Relaxed structures: RbZn4As3

In RbZn4As3, one As atom in 12 (8-fold site) was replaced by O, Si or Te. All runs used one cell of 32 atoms, in which the atoms and the lattice relaxed.

O substituting for As (8-fold site) in RbZn4As3 (P4/mmm), 1 in 12, relaxed in r2SCAN (VASP):
32
Lattice="0 8.2534 0 -8.325 0 0.1389 3.9941 4.1267 10.2967" pbc="T T T"
O -0.75 8.253 0.547
Zn -0.168 1.707 1.536
Zn -0.168 6.546 1.536
Zn -1.982 4.127 1.618
Zn -4.25 2.147 1.713
Zn -6.325 4.127 1.692
Zn -4.25 6.106 1.713
Zn -6.109 8.253 1.706
Zn -2.428 8.253 1.725
As -6.407 2.035 3.012
As -2.158 2.096 3.031
As -6.407 6.218 3.012
As -2.158 6.157 3.031
Rb -0.035 8.253 5.149
Rb -4.265 4.127 5.194
Rb -0.07 4.127 5.151
Rb -4.255 8.253 5.22
As -2.124 6.189 7.317
As -2.124 10.317 7.317
As 2.023 6.069 7.436
As 2.023 10.437 7.436
Zn 1.969 8.253 8.629
Zn -2.43 4.127 8.704
Zn -0.062 6.082 8.744
Zn -4.137 6.37 8.723
Zn -2.048 8.253 8.685
Zn -4.137 10.136 8.723
Zn -0.062 10.424 8.744
Zn 2.755 4.127 8.916
As -0.365 4.127 10.303
As -0.126 8.253 10.344
As -4.269 8.253 10.416

O substituting for As (8-fold site) in RbZn4As3 (P4/mmm), 1 in 12, relaxed in PBEsol (VASP):
32
Lattice="0 8.2112 0 -8.2646 0 0.1032 4.0058 4.1056 10.0901" pbc="T T T"
As -8.231 4.105 0.106
O -0.758 8.211 0.437
Zn -0.132 1.732 1.402
Zn -0.132 6.479 1.402
Zn -6.153 8.211 1.517
Zn -2.007 4.105 1.599
Zn -4.171 2.086 1.712
Zn -6.249 4.105 1.662
Zn -4.171 6.125 1.712
Zn -2.33 8.211 1.756
As -6.337 1.998 2.938
As -6.337 6.212 2.938
As -2.064 2.089 3.024
As -2.064 6.121 3.024
Rb -0.02 4.105 5.039
Rb -4.187 4.105 5.068
Rb -4.195 8.211 5.085
Rb -0.009 8.211 5.058
As -2.093 6.123 7.157
As 2.051 6.061 7.188
As -2.093 10.299 7.157
As 2.051 10.361 7.188
Zn 1.99 8.211 8.444
Zn -0.018 6.11 8.545
Zn -2.079 8.211 8.5
Zn -0.018 10.312 8.545
Zn -2.315 4.105 8.62
Zn -4.108 6.28 8.556
Zn -4.108 10.142 8.556
Zn 2.451 4.105 8.704
As -0.204 4.105 10.083
As -0.098 8.211 10.133

Si substituting for As (8-fold site) in RbZn4As3 (P4/mmm), 1 in 12, relaxed in r2SCAN (VASP):
{"group": "I4/mmm", "cell": {"a": 8.245, "c": 20.914}, "sites": [["As", "2b", 0, 0, 0.5], ["As", "4c", 0, 0.5, 0], ["As", "16m", 0.2495, 0.2495, 0.1447], ["Rb", "4d", 0, 0.5, 0.25], ["Rb", "4e", 0, 0, 0.2501], ["Si", "2a", 0, 0, 0], ["Zn", "16n", 0, 0.2409, 0.0761], ["Zn", "16n", 0, 0.2523, 0.421]]}

Si substituting for As (8-fold site) in RbZn4As3 (P4/mmm), 1 in 12, relaxed in PBEsol (VASP):
{"group": "I4/mmm", "cell": {"a": 8.209, "c": 20.585}, "sites": [["As", "2b", 0, 0, 0.5], ["As", "4c", 0, 0.5, 0], ["As", "16m", 0.2494, 0.2494, 0.1464], ["Rb", "4d", 0, 0.5, 0.25], ["Rb", "4e", 0, 0, 0.2501], ["Si", "2a", 0, 0, 0], ["Zn", "16n", 0, 0.2415, 0.0761], ["Zn", "16n", 0, 0.2522, 0.421]]}

Te substituting for As (8-fold site) in RbZn4As3 (P4/mmm), 1 in 12, relaxed in r2SCAN (VASP):
{"group": "I4/mmm", "cell": {"a": 8.481, "c": 20.628}, "sites": [["As", "2b", 0, 0, 0.5], ["As", "4c", 0, 0.5, 0], ["As", "16m", 0.246, 0.246, 0.3563], ["Rb", "4d", 0, 0.5, 0.25], ["Rb", "4e", 0, 0, 0.2486], ["Te", "2a", 0, 0, 0], ["Zn", "16n", 0, 0.2462, 0.4256], ["Zn", "16n", 0, 0.268, 0.0847]]}

Te substituting for As (8-fold site) in RbZn4As3 (P4/mmm), 1 in 12, relaxed in PBEsol (VASP):
{"group": "I4/mmm", "cell": {"a": 8.415, "c": 20.361}, "sites": [["As", "2b", 0, 0, 0.5], ["As", "4c", 0, 0.5, 0], ["As", "16m", 0.2459, 0.2459, 0.3537], ["Rb", "4d", 0, 0.5, 0.25], ["Rb", "4e", 0, 0, 0.2482], ["Te", "2a", 0, 0, 0], ["Zn", "16n", 0, 0.2465, 0.4243], ["Zn", "16n", 0, 0.2678, 0.0854]]}
